Crystal record: Li2NiOF2 (P4/nmm)

The starting structure is Materials Project mp-753392.

Method
VASP relaxed the atoms and the lattice in PBE+U, with PBE PAW potentials (Li_sv, O, F, Ni_pv), a 520 eV cutoff, Gaussian smearing of 0.05 eV, U = 6.2 eV on Ni d and 8×4×2 k-points along the computed cell's own vectors. r2SCAN was run once at that geometry, with no U, from the same starting spins. The spins are collinear and spin–orbit coupling is left out, so no moment has an orbital part. An atom's moment is the part within a sphere round it, so the atoms' moments needn't add up to the cell's. In a test, such moments on V to Ni lay typically 0.2 to 0.4 μB from measured ordered moments. In a test, a search of spin orders like the one below ended with antiparallel spins for three in four known antiferromagnets, and with parallel ones for seven in eight ferromagnets.

Computing times, on virtual CPUs of a shared Intel Xeon server
Method | k-points | Work | Runs | Total CPU time
PBE+U (VASP) | 8×4×2 | 1 cell of 24 atoms, relaxed | 8 | 5.8 h
r2SCAN (VASP) | 8×4×2 | 1 cell of 24 atoms, fixed geometry | 1 | 1.9 h
A total includes any relaxation, mostly from another method's geometry, and further runs for band edges, spin states, other properties or references, whose cells and meshes can differ.

The PBE+U formation energy is against the pure elements, each relaxed by the same method but with no U on Ni. It includes the fitted corrections of Wang et al. (2021) that the Materials Project uses: −0.687 eV for each O, −0.462 eV for each F and −2.541 eV for each Ni. In a test on known compounds, such values lay typically 0.05 eV per atom from measured enthalpies, and over 0.18 in one case of ten. It doesn't show whether the crystal is stable against other compounds.

Structure
The crystal is tetragonal (P4/nmm). Its 24-atom cell in fractional coordinates:
a, b, c = 2.928, 5.855, 12.349 Å; α, β, γ = 90°, 90°, 90°
Li 0 0.25 0.2546
Li 0.5 0 0.4203
Li 0 0.25 0.5797
Li 0.5 0 0.7454
Li 0 0.75 0.2546
Li 0.5 0.5 0.4203
Li 0 0.75 0.5797
Li 0.5 0.5 0.7454
O 0.5 0 0.9127
O 0 0.25 0.0873
O 0.5 0.5 0.9127
O 0 0.75 0.0873
F 0.5 0 0.2595
F 0 0.25 0.4191
F 0.5 0 0.5809
F 0 0.25 0.7405
F 0.5 0.5 0.2595
F 0 0.75 0.4191
F 0.5 0.5 0.5809
F 0 0.75 0.7405
Ni 0 0.25 0.9161
Ni 0.5 0 0.0839
Ni 0 0.75 0.9161
Ni 0.5 0.5 0.0839

Spin moments in μB, in the same order of atoms:
PBE+U: 0.00 0.00 0.00 0.00 0.00 0.00 0.00 0.00 0.04 0.04 −0.04 −0.04 0.02 0.00 0.00 0.02 −0.02 0.00 0.00 −0.02 1.75 1.75 −1.75 −1.75
r2SCAN: 0.00 0.00 0.00 0.00 0.00 0.00 0.00 0.00 0.06 0.06 −0.06 −0.06 0.02 0.00 0.00 0.02 −0.02 0.00 0.00 −0.02 1.61 1.61 −1.61 −1.61

Results
Net spin moment of the 24-atom cell: PBE+U gives 0.00 μB, r2SCAN gives 0.00 μB
Formation energy: PBE+U gives −2.514 eV/atom
Volume: PBE+U gives 8.82 Å³ per atom

In PBE+U the state given has antiparallel spins that cancel, and a gap at the computed k-points. Its spins started with sizes of 3 μB on Ni. The cell was doubled to hold this order. The crystal was first relaxed from a start with parallel spins, and two other patterns of signs were then tried at that geometry. The lower lay 54 meV per atom of Ni below the first state, so it was relaxed in its turn and is the one given. The first had parallel spins, with a net moment of 8.00 μB for this cell. An order that wasn't tried may lie lower. The relaxation kept the symmetry of the atoms and their starting spins. Any distortions of under 0.02 Å were then averaged out.